Relaxed structures: IrPt4Ni5

Films of IrPt4Ni5 were cut with (110) or (101) faces. Each has the bulk's composition, and bare surfaces. Indices refer to the conventional cell of the ordered crystal (P4/mmm). On the tetragonal axes of the simpler crystal in which Ir and Pt aren't told apart, (110) is of the type {110} and (101) is of the type {501}. The in-plane lattice was held at the bulk's, and all atoms relaxed.

The (110) surface of IrPt4Ni5 (P4/mmm), 7.6 Å film, spin-polarized, relaxed in r2SCAN:
40
Lattice="17.9317 0 0 0 3.8094 0 0 0 18.6629" pbc="T T F"
Pt 1.776 0 6.485
Pt 5.425 0 6.493
Pt 12.507 0 6.493
Pt 16.155 0 6.485
Ni 0 1.905 6.543
Ni 3.603 1.905 6.472
Ni 14.329 1.905 6.472
Ir 8.966 0 6.585
Ni 7.211 1.905 6.599
Ni 10.721 1.905 6.599
Ni 3.581 0 8.316
Ni 14.351 0 8.316
Ni 0 0 8.361
Ni 7.208 0 8.392
Ni 10.724 0 8.392
Pt 1.794 1.905 8.378
Pt 5.329 1.905 8.381
Ir 8.966 1.905 8.362
Pt 12.603 1.905 8.381
Pt 16.138 1.905 8.378
Pt 1.794 0 10.285
Pt 5.329 0 10.282
Ir 8.966 0 10.301
Pt 12.603 0 10.282
Pt 16.138 0 10.285
Ni 0 1.905 10.302
Ni 3.581 1.905 10.346
Ni 7.208 1.905 10.271
Ni 10.724 1.905 10.271
Ni 14.351 1.905 10.346
Ni 0 0 12.12
Ni 7.211 0 12.064
Ni 10.721 0 12.064
Ir 8.966 1.905 12.078
Ni 3.603 0 12.191
Ni 14.329 0 12.191
Pt 1.776 1.905 12.178
Pt 5.425 1.905 12.17
Pt 12.507 1.905 12.17
Pt 16.155 1.905 12.178

The (110) surface of IrPt4Ni5 (P4/mmm), 7.6 Å film, spin-polarized, relaxed in PBEsol:
40
Lattice="17.812 0 0 0 3.7752 0 0 0 18.6629" pbc="T T F"
Pt 1.793 0 6.515
Pt 5.387 0 6.517
Pt 12.425 0 6.517
Pt 16.019 0 6.515
Ir 8.906 0 6.619
Ni 0 1.888 6.596
Ni 3.581 1.888 6.58
Ni 7.197 1.888 6.603
Ni 10.615 1.888 6.603
Ni 14.231 1.888 6.58
Ni 0 0 8.371
Ni 3.581 0 8.366
Ni 7.167 0 8.404
Ni 10.645 0 8.404
Ni 14.231 0 8.366
Pt 1.795 1.888 8.393
Pt 5.359 1.888 8.388
Ir 8.906 1.888 8.399
Pt 12.453 1.888 8.388
Pt 16.017 1.888 8.393
Pt 1.795 0 10.27
Pt 5.359 0 10.275
Ir 8.906 0 10.264
Pt 12.453 0 10.275
Pt 16.017 0 10.27
Ni 0 1.888 10.291
Ni 3.581 1.888 10.296
Ni 7.167 1.888 10.259
Ni 10.645 1.888 10.259
Ni 14.231 1.888 10.296
Ir 8.906 1.888 12.044
Ni 0 0 12.067
Ni 3.581 0 12.082
Ni 7.197 0 12.06
Ni 10.615 0 12.06
Ni 14.231 0 12.082
Pt 1.793 1.888 12.148
Pt 5.387 1.888 12.146
Pt 12.425 1.888 12.146
Pt 16.019 1.888 12.148

The (101) surface of IrPt4Ni5 (P4/mmm), 10.6 Å film, spin-polarized, relaxed in r2SCAN:
40
Lattice="18.1329 0 0 0 2.6936 0 0 0 23.0528" pbc="T T F"
Pt 1.617 1.347 6.567
Ni 10.384 0 6.727
Pt 5.265 1.347 7.14
Ni 14.178 0 7.194
Ni 17.818 0 7.579
Ir 8.478 1.347 7.607
Pt 12.174 1.347 7.933
Ni 3.22 0 8.037
Pt 15.889 1.347 8.504
Ni 6.673 0 8.768
Ni 10.122 0 9.089
Pt 1.272 1.347 9.224
Ni 13.79 0 9.552
Pt 4.638 1.347 9.748
Ni 17.368 0 10.203
Ir 8.202 1.347 10.238
Pt 11.782 1.347 10.643
Ni 2.75 0 10.875
Pt 15.37 1.347 11.2
Ni 6.31 0 11.34
Ni 9.831 0 11.713
Pt 0.771 1.347 11.853
Ni 13.391 0 12.177
Pt 4.359 1.347 12.41
Ir 7.939 1.347 12.815
Ni 16.906 0 12.85
Pt 11.503 1.347 13.305
Ni 2.351 0 13.501
Pt 14.87 1.347 13.828
Ni 6.019 0 13.964
Ni 9.468 0 14.284
Pt 0.252 1.347 14.549
Ni 12.922 0 15.016
Pt 3.967 1.347 15.12
Ir 7.663 1.347 15.446
Ni 16.456 0 15.474
Ni 1.963 0 15.859
Pt 10.876 1.347 15.913
Ni 5.757 0 16.326
Pt 14.524 1.347 16.486

The (101) surface of IrPt4Ni5 (P4/mmm), 10.6 Å film, spin-polarized, relaxed in PBEsol:
40
Lattice="18.0109 0 0 0 2.6695 0 0 0 23.0528" pbc="T T F"
Pt 1.648 1.335 6.645
Ni 10.143 0 6.7
Pt 5.489 1.335 7.119
Ni 14.02 0 7.203
Ir 8.244 1.335 7.588
Ni 17.78 0 7.711
Pt 11.98 1.335 7.834
Ni 3.407 0 7.893
Pt 15.767 1.335 8.461
Ni 6.562 0 8.927
Ni 9.953 0 9.07
Pt 1.421 1.335 9.286
Ni 13.695 0 9.523
Pt 4.528 1.335 9.806
Ni 17.302 0 10.174
Ir 8.154 1.335 10.263
Pt 11.674 1.335 10.528
Ni 2.73 0 11.042
Pt 15.313 1.335 11.154
Ni 6.247 0 11.377
Ni 9.786 0 11.676
Pt 0.72 1.335 11.899
Ni 13.303 0 12.01
Pt 4.359 1.335 12.524
Ir 7.879 1.335 12.79
Ni 16.742 0 12.879
Pt 11.504 1.335 13.247
Ni 2.338 0 13.53
Pt 14.612 1.335 13.766
Ni 6.08 0 13.983
Ni 9.47 0 14.126
Pt 0.265 1.335 14.592
Ni 12.625 0 15.16
Pt 4.053 1.335 15.219
Ni 16.264 0 15.341
Ir 7.789 1.335 15.465
Ni 2.012 0 15.85
Pt 10.544 1.335 15.934
Ni 5.889 0 16.353
Pt 14.385 1.335 16.408
